Relaxed structures: Sn3Ge3Si

In Sn3Ge3Si, one Sn atom in 18 (site 5 of 6) was replaced by As or In. All runs used one cell of 42 atoms, in which the atoms and the lattice relaxed.

Sn3Ge3Si (Cm), relaxed in HSE06:
{"group": "Cm", "cell": {"a": 7.376, "b": 4.258, "c": 24.581, "beta": 95.74}, "sites": [["Ge", "2a", 0.0339, 0, 0.1018], ["Ge", "2a", 0.0761, 0.5, 0.7288], ["Ge", "2a", 0.1098, 0.5, 0.8293], ["Ge", "2a", 0.2494, 0.5, 0.2481], ["Ge", "2a", 0.3252, 0, 0.9757], ["Ge", "2a", 0.4581, 0, 0.3744], ["Si", "2a", 0.0012, 0, 0.0035], ["Si", "2a", 0.4254, 0, 0.276], ["Sn", "2a", 0.1373, 0, 0.4119], ["Sn", "2a", 0.1757, 0, 0.527], ["Sn", "2a", 0.2131, 0.5, 0.1393], ["Sn", "2a", 0.289, 0, 0.8668], ["Sn", "2a", 0.3588, 0.5, 0.5762], ["Sn", "2a", 0.3969, 0.5, 0.6912]]}

As substituting for Sn (site 5 of 6) in Sn3Ge3Si (Cm), 1 in 18, relaxed in r2SCAN:
42
Lattice="-6.3658 -3.6802 0.0022 -6.3658 3.6802 -0.0023 0 2.4685 -24.5108" pbc="T T T"
Si -6.366 -1.212 -24.417
Si -8.487 2.468 -24.419
Si -4.244 2.468 -24.415
Ge -6.366 -1.214 -22.02
Ge -8.488 2.466 -22.023
Ge -4.244 2.466 -22.014
Sn -8.484 0.017 -21.093
Sn -4.244 0.01 -21.094
Sn -6.369 3.697 -21.096
Ge -8.477 0.022 -18.424
Ge -4.244 0.006 -18.425
Ge -6.377 3.702 -18.426
Si -10.61 1.216 -17.733
Si -6.34 1.258 -17.732
Si -2.148 1.258 -17.732
Ge -10.61 1.17 -15.331
Ge -6.302 1.278 -15.332
Ge -2.186 1.278 -15.332
As -4.244 2.47 -14.471
Sn -6.367 -1.21 -14.363
Sn -8.487 2.47 -14.365
Sn -4.244 2.461 -11.698
Sn -8.488 2.464 -11.551
Sn -6.366 -1.216 -11.548
Sn -8.52 -0.006 -10.401
Sn -4.244 0.047 -10.398
Sn -6.335 3.675 -10.403
Sn -8.494 -0.01 -7.574
Sn -4.244 0.002 -7.571
Sn -6.36 3.671 -7.577
Ge -10.61 1.224 -6.65
Ge -6.37 1.221 -6.649
Ge -2.118 1.221 -6.649
Ge -10.61 1.224 -4.195
Ge -6.369 1.221 -4.193
Ge -2.119 1.221 -4.193
Sn -6.365 -1.23 -3.263
Sn -8.488 2.45 -3.266
Sn -4.244 2.451 -3.269
Ge -6.366 -1.229 -0.6
Ge -8.487 2.452 -0.602
Ge -4.244 2.454 -0.604

As substituting for Sn (site 5 of 6) in Sn3Ge3Si (Cm), 1 in 18, relaxed in PBEsol:
42
Lattice="-6.3455 -3.6698 0.0023 -6.3455 3.6698 -0.0024 -0.0001 2.4622 -24.4519" pbc="T T T"
Si -6.346 -1.206 -24.361
Si -8.461 2.464 -24.363
Si -4.231 2.464 -24.356
Ge -6.345 -1.211 -21.967
Ge -8.461 2.459 -21.969
Ge -4.231 2.459 -21.956
Sn -8.456 0.017 -21.037
Sn -4.231 0.01 -21.037
Sn -6.351 3.687 -21.039
Ge -8.448 0.023 -18.373
Ge -4.23 0.003 -18.374
Ge -6.359 3.693 -18.375
Si -10.576 1.213 -17.699
Si -6.32 1.255 -17.698
Si -2.141 1.255 -17.698
Ge -10.576 1.165 -15.3
Ge -6.282 1.271 -15.299
Ge -2.178 1.271 -15.299
As -4.23 2.461 -14.443
Sn -6.346 -1.209 -14.33
Sn -8.46 2.461 -14.332
Sn -4.23 2.453 -11.698
Sn -6.345 -1.213 -11.526
Sn -8.46 2.457 -11.529
Sn -8.498 -0.009 -10.375
Sn -4.23 0.053 -10.373
Sn -6.307 3.661 -10.378
Sn -8.47 -0.011 -7.561
Sn -4.23 0.007 -7.558
Sn -6.336 3.659 -7.564
Ge -10.576 1.225 -6.635
Ge -6.352 1.218 -6.634
Ge -2.108 1.218 -6.634
Ge -10.576 1.223 -4.181
Ge -6.35 1.218 -4.179
Ge -2.111 1.218 -4.179
Sn -4.23 2.445 -3.255
Sn -6.345 -1.225 -3.245
Sn -8.462 2.445 -3.247
Ge -6.346 -1.224 -0.587
Ge -8.461 2.446 -0.589
Ge -4.231 2.448 -0.594

As substituting for Sn (site 5 of 6) in Sn3Ge3Si (Cm), 1 in 18, relaxed in HSE06:
42
Lattice="-6.3598 -3.6739 0.0021 -6.3598 3.6739 -0.0021 0 2.4629 -24.549" pbc="T T T"
Si -8.48 2.463 -24.45
Si -6.36 -1.211 -24.448
Si -4.24 2.463 -24.447
Ge -6.36 -1.21 -22.046
Ge -8.48 2.464 -22.048
Ge -4.24 2.464 -22.042
Sn -8.478 0.017 -21.121
Sn -4.24 0.012 -21.122
Sn -6.362 3.691 -21.123
Ge -8.472 0.019 -18.452
Ge -4.24 0.006 -18.453
Ge -6.368 3.693 -18.454
Si -10.6 1.212 -17.769
Si -6.335 1.254 -17.768
Si -2.145 1.254 -17.768
Ge -10.6 1.162 -15.361
Ge -6.293 1.276 -15.36
Ge -2.187 1.276 -15.36
As -4.24 2.464 -14.499
Sn -6.36 -1.21 -14.403
Sn -8.479 2.464 -14.405
Sn -4.24 2.45 -11.729
Sn -6.36 -1.217 -11.587
Sn -8.479 2.456 -11.589
Sn -8.513 -0.011 -10.407
Sn -4.24 0.04 -10.401
Sn -6.326 3.663 -10.409
Sn -8.483 -0.007 -7.583
Sn -4.24 0 -7.579
Sn -6.357 3.667 -7.585
Ge -10.6 1.22 -6.657
Ge -6.361 1.222 -6.656
Ge -2.119 1.222 -6.656
Ge -10.6 1.222 -4.194
Ge -6.361 1.222 -4.193
Ge -2.118 1.222 -4.193
Sn -6.359 -1.226 -3.267
Sn -8.481 2.448 -3.269
Sn -4.24 2.447 -3.27
Ge -6.36 -1.226 -0.603
Ge -8.48 2.448 -0.606
Ge -4.24 2.449 -0.607

In substituting for Sn (site 5 of 6) in Sn3Ge3Si (Cm), 1 in 18, relaxed in r2SCAN:
42
Lattice="-6.3679 -3.6785 -0.0003 -6.368 3.6786 0.0001 -0.0003 2.4509 -24.5689" pbc="T T T"
Si -6.369 -1.227 -24.465
Si -8.491 2.451 -24.465
Si -4.246 2.451 -24.471
Ge -6.369 -1.227 -22.069
Ge -8.491 2.451 -22.068
Ge -4.246 2.451 -22.079
Sn -8.495 -0.003 -21.14
Sn -4.246 0.003 -21.139
Sn -6.365 3.676 -21.139
Ge -8.497 -0.004 -18.482
Ge -4.246 0.004 -18.482
Ge -6.363 3.674 -18.481
Si -10.614 1.239 -17.772
Si -6.382 1.217 -17.773
Si -2.11 1.217 -17.773
Ge -10.614 1.206 -15.378
Ge -6.355 1.233 -15.379
Ge -2.137 1.232 -15.379
Sn -6.368 -1.228 -14.501
In -4.245 2.449 -14.476
Sn -8.492 2.451 -14.498
Sn -6.367 -1.227 -11.661
Sn -8.489 2.45 -11.659
Sn -4.247 2.454 -11.683
Sn -8.504 -0.01 -10.395
Sn -4.244 0.018 -10.399
Sn -6.354 3.672 -10.392
Sn -8.485 0.003 -7.576
Sn -4.246 -0.007 -7.579
Sn -6.374 3.682 -7.573
Ge -10.613 1.224 -6.64
Ge -6.364 1.228 -6.64
Ge -2.128 1.229 -6.64
Ge -10.613 1.226 -4.19
Ge -6.365 1.227 -4.19
Ge -2.125 1.227 -4.19
Sn -6.368 -1.226 -3.259
Sn -8.489 2.452 -3.259
Sn -4.245 2.454 -3.254
Ge -6.369 -1.227 -0.598
Ge -8.49 2.452 -0.598
Ge -4.246 2.453 -0.595

In substituting for Sn (site 5 of 6) in Sn3Ge3Si (Cm), 1 in 18, relaxed in PBEsol:
42
Lattice="-6.3484 -3.6676 -0.0001 -6.3484 3.6676 0 -0.0001 2.4446 -24.5163" pbc="T T T"
Si -6.349 -1.223 -24.414
Si -8.465 2.445 -24.414
Si -4.233 2.444 -24.422
Ge -6.349 -1.223 -22.02
Ge -8.464 2.445 -22.02
Ge -4.233 2.444 -22.032
Sn -8.469 -0.002 -21.089
Sn -4.233 0.004 -21.089
Sn -6.345 3.666 -21.089
Ge -8.471 -0.005 -18.436
Ge -4.232 0.006 -18.436
Ge -6.342 3.663 -18.436
Si -10.581 1.237 -17.742
Si -6.362 1.214 -17.742
Si -2.103 1.214 -17.742
Ge -10.581 1.2 -15.348
Ge -6.33 1.231 -15.349
Ge -2.135 1.231 -15.349
Sn -6.349 -1.223 -14.474
Sn -8.465 2.444 -14.473
In -4.233 2.444 -14.448
Sn -4.232 2.444 -11.671
Sn -6.348 -1.224 -11.646
Sn -8.464 2.444 -11.646
Sn -8.479 -0.009 -10.372
Sn -4.232 0.017 -10.374
Sn -6.333 3.659 -10.372
Sn -8.458 0.004 -7.565
Sn -4.232 -0.007 -7.566
Sn -6.355 3.672 -7.565
Ge -10.581 1.219 -6.626
Ge -6.344 1.226 -6.626
Ge -2.121 1.226 -6.626
Ge -10.581 1.222 -4.177
Ge -6.346 1.224 -4.177
Ge -2.118 1.224 -4.177
Sn -6.349 -1.222 -3.242
Sn -8.464 2.446 -3.242
Sn -4.232 2.447 -3.237
Ge -6.349 -1.223 -0.587
Ge -8.464 2.444 -0.587
Ge -4.232 2.446 -0.584
